LaIrAuAl5 (Imm2)

The starting structure is a calculated one from the Open Quantum Materials Database.

Method
The geometry is from r2SCAN (VASP, 450 eV cutoff) under symmetry constraints. Values from PBEsol (VASP) and the machine-learned potential PET-OMAD-S follow a separate relaxation.

Computing times, on virtual CPUs of a shared Intel Xeon server
Method | k-points | One run
r2SCAN (VASP) | 10×10×10 | 3.9 min on 6 CPUs
PBEsol (VASP) | 10×10×10 | 4.6 min on 2 CPUs
mTASK (VASP) | 10×10×10 | 6.8 min on 4 CPUs
PET-OMAD-S | n/a | under 1 s on 1 CPU
One run is the wall time to compute the 8-atom cell from scratch, at fixed geometry with those k-points, plus any analysis of its bands, orbitals and charges, which differs between methods.

The density of states is a broadened average over interpolated bands, and can be 20% or more from the value at the Fermi level itself.

Structure
Orthorhombic, Imm2 (No. 44), with a = 4.134 Å, b = 7.330 Å, c = 9.961 Å
Al 2b (1/2, 0, 0.497), 4d (0, 0.181, 0.341), 4d (0, 0.196, 0.647)
La 2a (0, 0, 0.000)
Ir 2b (1/2, 0, 0.259)
Au 2b (0, 1/2, 0.244)

Properties
Property | Method and value
Formation energy (eV/atom) | r2SCAN gives −0.750, PBEsol gives −0.670, PET-OMAD-S gives −0.650
Volume per atom (Å³) | r2SCAN gives 18.86, PBEsol gives 18.64, PET-OMAD-S gives 18.53
Bulk modulus (GPa) | PET-OMAD-S gives 97
Density of states at E_F (states/eV per atom) | r2SCAN gives 0.30, PBEsol gives 0.32

It has no band gap in r2SCAN.

Stability
At 0 K, PET-OMAD-S finds no imaginary vibration in a supercell of 64 atoms.